Relaxed structures: YScIn2N4

Hydrostatic pressure was applied to YScIn2N4. The atoms and the lattice relaxed at each pressure.

YScIn2N4 (I4/mmm), relaxed in HSE06 (our DFT code):
{"group": "I4/mmm", "cell": {"a": 4.682, "c": 9.316}, "sites": [["In", "4d", 0, 0.5, 0.25], ["N", "4c", 0, 0.5, 0], ["N", "4e", 0, 0, 0.2403], ["Sc", "2a", 0, 0, 0], ["Y", "2b", 0, 0, 0.5]]}

YScIn2N4 (I4/mmm), relaxed in LDA (Quantum ESPRESSO):
{"group": "I4/mmm", "cell": {"a": 4.63, "c": 9.242}, "sites": [["In", "4d", 0, 0.5, 0.25], ["N", "4c", 0, 0.5, 0], ["N", "4e", 0, 0, 0.2402], ["Sc", "2a", 0, 0, 0], ["Y", "2b", 0, 0, 0.5]]}

YScIn2N4 (I4/mmm), at 4 GPa, relaxed in HSE06 (our DFT code):
{"group": "I4/mmm", "cell": {"a": 4.65, "c": 9.255}, "sites": [["In", "4d", 0, 0.5, 0.25], ["N", "4c", 0, 0.5, 0], ["N", "4e", 0, 0, 0.2403], ["Sc", "2a", 0, 0, 0], ["Y", "2b", 0, 0, 0.5]]}

YScIn2N4 (I4/mmm), at 4 GPa, relaxed in PBEsol (our DFT code):
{"group": "I4/mmm", "cell": {"a": 4.639, "c": 9.26}, "sites": [["In", "4d", 0, 0.5, 0.25], ["N", "4c", 0, 0.5, 0], ["N", "4e", 0, 0, 0.2403], ["Sc", "2a", 0, 0, 0], ["Y", "2b", 0, 0, 0.5]]}

YScIn2N4 (I4/mmm), at 4 GPa, relaxed in r2SCAN (our DFT code):
{"group": "I4/mmm", "cell": {"a": 4.662, "c": 9.292}, "sites": [["In", "4d", 0, 0.5, 0.25], ["N", "4c", 0, 0.5, 0], ["N", "4e", 0, 0, 0.2403], ["Sc", "2a", 0, 0, 0], ["Y", "2b", 0, 0, 0.5]]}

YScIn2N4 (I4/mmm), at 4 GPa, relaxed in LDA (SIESTA):
{"group": "I4/mmm", "cell": {"a": 4.614, "c": 9.214}, "sites": [["In", "4d", 0, 0.5, 0.25], ["N", "4c", 0, 0.5, 0], ["N", "4e", 0, 0, 0.2402], ["Sc", "2a", 0, 0, 0], ["Y", "2b", 0, 0, 0.5]]}

YScIn2N4 (I4/mmm), at 8 GPa, relaxed in HSE06 (our DFT code):
{"group": "I4/mmm", "cell": {"a": 4.62, "c": 9.2}, "sites": [["In", "4d", 0, 0.5, 0.25], ["N", "4c", 0, 0.5, 0], ["N", "4e", 0, 0, 0.2404], ["Sc", "2a", 0, 0, 0], ["Y", "2b", 0, 0, 0.5]]}

YScIn2N4 (I4/mmm), at 8 GPa, relaxed in PBEsol (our DFT code):
{"group": "I4/mmm", "cell": {"a": 4.609, "c": 9.201}, "sites": [["In", "4d", 0, 0.5, 0.25], ["N", "4c", 0, 0.5, 0], ["N", "4e", 0, 0, 0.2403], ["Sc", "2a", 0, 0, 0], ["Y", "2b", 0, 0, 0.5]]}

YScIn2N4 (I4/mmm), at 8 GPa, relaxed in r2SCAN (our DFT code):
{"group": "I4/mmm", "cell": {"a": 4.632, "c": 9.234}, "sites": [["In", "4d", 0, 0.5, 0.25], ["N", "4c", 0, 0.5, 0], ["N", "4e", 0, 0, 0.2403], ["Sc", "2a", 0, 0, 0], ["Y", "2b", 0, 0, 0.5]]}

YScIn2N4 (I4/mmm), at 8 GPa, relaxed in LDA (SIESTA):
{"group": "I4/mmm", "cell": {"a": 4.585, "c": 9.158}, "sites": [["In", "4d", 0, 0.5, 0.25], ["N", "4c", 0, 0.5, 0], ["N", "4e", 0, 0, 0.2402], ["Sc", "2a", 0, 0, 0], ["Y", "2b", 0, 0, 0.5]]}

YScIn2N4 (I4/mmm), at 16 GPa, relaxed in HSE06 (our DFT code):
{"group": "I4/mmm", "cell": {"a": 4.568, "c": 9.1}, "sites": [["In", "4d", 0, 0.5, 0.25], ["N", "4c", 0, 0.5, 0], ["N", "4e", 0, 0, 0.2405], ["Sc", "2a", 0, 0, 0], ["Y", "2b", 0, 0, 0.5]]}

YScIn2N4 (I4/mmm), at 16 GPa, relaxed in PBEsol (our DFT code):
{"group": "I4/mmm", "cell": {"a": 4.555, "c": 9.097}, "sites": [["In", "4d", 0, 0.5, 0.25], ["N", "4c", 0, 0.5, 0], ["N", "4e", 0, 0, 0.2404], ["Sc", "2a", 0, 0, 0], ["Y", "2b", 0, 0, 0.5]]}

YScIn2N4 (I4/mmm), at 16 GPa, relaxed in r2SCAN (our DFT code):
{"group": "I4/mmm", "cell": {"a": 4.579, "c": 9.131}, "sites": [["In", "4d", 0, 0.5, 0.25], ["N", "4c", 0, 0.5, 0], ["N", "4e", 0, 0, 0.2404], ["Sc", "2a", 0, 0, 0], ["Y", "2b", 0, 0, 0.5]]}

YScIn2N4 (I4/mmm), at 16 GPa, relaxed in LDA (Quantum ESPRESSO):
{"group": "I4/mmm", "cell": {"a": 4.521, "c": 9.029}, "sites": [["In", "4d", 0, 0.5, 0.25], ["N", "4c", 0, 0.5, 0], ["N", "4e", 0, 0, 0.2404], ["Sc", "2a", 0, 0, 0], ["Y", "2b", 0, 0, 0.5]]}
